Relaxed structures: HfNF

In HfNF, every Hf atom was replaced by Ti or Zr. Each began in the structure of HfNF, and the atoms and the lattice relaxed within its symmetry.

HfNF (F-43m), relaxed in PBE (ABINIT):
{"group": "F-43m", "cell": {"a": 5.171}, "sites": [["F", "4c", 0.25, 0.25, 0.25], ["Hf", "4a", 0, 0, 0], ["N", "4d", 0.25, 0.25, 0.75]]}

HfNF (F-43m), relaxed in rSCAN (VASP):
{"group": "F-43m", "cell": {"a": 5.112}, "sites": [["F", "4c", 0.25, 0.25, 0.25], ["Hf", "4a", 0, 0, 0], ["N", "4d", 0.25, 0.25, 0.75]]}

HfNF (F-43m), relaxed in PBE+U (SIESTA):
{"group": "F-43m", "cell": {"a": 5.187}, "sites": [["F", "4c", 0.25, 0.25, 0.25], ["Hf", "4a", 0, 0, 0], ["N", "4d", 0.25, 0.25, 0.75]]}

TiNF (F-43m), unstable to distortion according to a learned potential, relaxed in PBEsol (Quantum ESPRESSO):
{"group": "F-43m", "cell": {"a": 4.872}, "sites": [["F", "4d", 0.25, 0.25, 0.75], ["N", "4c", 0.25, 0.25, 0.25], ["Ti", "4a", 0, 0, 0]]}

TiNF (F-43m), unstable to distortion according to a learned potential, relaxed in PBE (ABINIT):
{"group": "F-43m", "cell": {"a": 4.926}, "sites": [["F", "4d", 0.25, 0.25, 0.75], ["N", "4c", 0.25, 0.25, 0.25], ["Ti", "4a", 0, 0, 0]]}

TiNF (F-43m), unstable to distortion according to a learned potential, relaxed in rSCAN (VASP):
{"group": "F-43m", "cell": {"a": 4.89}, "sites": [["F", "4c", 0.25, 0.25, 0.25], ["N", "4d", 0.25, 0.25, 0.75], ["Ti", "4a", 0, 0, 0]]}

TiNF (F-43m), unstable to distortion according to a learned potential, relaxed in PBE+U (SIESTA):
{"group": "F-43m", "cell": {"a": 4.992}, "sites": [["F", "4c", 0.25, 0.25, 0.25], ["N", "4d", 0.25, 0.25, 0.75], ["Ti", "4a", 0, 0, 0]]}

ZrNF (F-43m), relaxed in PBE (ABINIT):
{"group": "F-43m", "cell": {"a": 5.207}, "sites": [["F", "4c", 0.25, 0.25, 0.25], ["N", "4d", 0.25, 0.25, 0.75], ["Zr", "4a", 0, 0, 0]]}

ZrNF (F-43m), relaxed in rSCAN (VASP):
{"group": "F-43m", "cell": {"a": 5.173}, "sites": [["F", "4d", 0.25, 0.25, 0.75], ["N", "4c", 0.25, 0.25, 0.25], ["Zr", "4a", 0, 0, 0]]}

ZrNF (F-43m), relaxed in PBE+U (SIESTA):
{"group": "F-43m", "cell": {"a": 5.219}, "sites": [["F", "4d", 0.25, 0.25, 0.75], ["N", "4c", 0.25, 0.25, 0.25], ["Zr", "4a", 0, 0, 0]]}

TiNF (F-43m), held on the lattice of HfNF, relaxed in PBEsol (Quantum ESPRESSO):
{"group": "F-43m", "cell": {"a": 5.121}, "sites": [["F", "4d", 0.25, 0.25, 0.75], ["N", "4c", 0.25, 0.25, 0.25], ["Ti", "4a", 0, 0, 0]]}

TiNF (F-43m), held on the lattice of HfNF, relaxed in PBE (ABINIT):
{"group": "F-43m", "cell": {"a": 5.171}, "sites": [["F", "4d", 0.25, 0.25, 0.75], ["N", "4c", 0.25, 0.25, 0.25], ["Ti", "4a", 0, 0, 0]]}

TiNF (F-43m), held on the lattice of HfNF, relaxed in rSCAN (VASP):
{"group": "F-43m", "cell": {"a": 5.112}, "sites": [["F", "4c", 0.25, 0.25, 0.25], ["N", "4d", 0.25, 0.25, 0.75], ["Ti", "4a", 0, 0, 0]]}

TiNF (F-43m), held on the lattice of HfNF, relaxed in PBE+U (SIESTA):
{"group": "F-43m", "cell": {"a": 5.187}, "sites": [["F", "4d", 0.25, 0.25, 0.75], ["N", "4c", 0.25, 0.25, 0.25], ["Ti", "4a", 0, 0, 0]]}
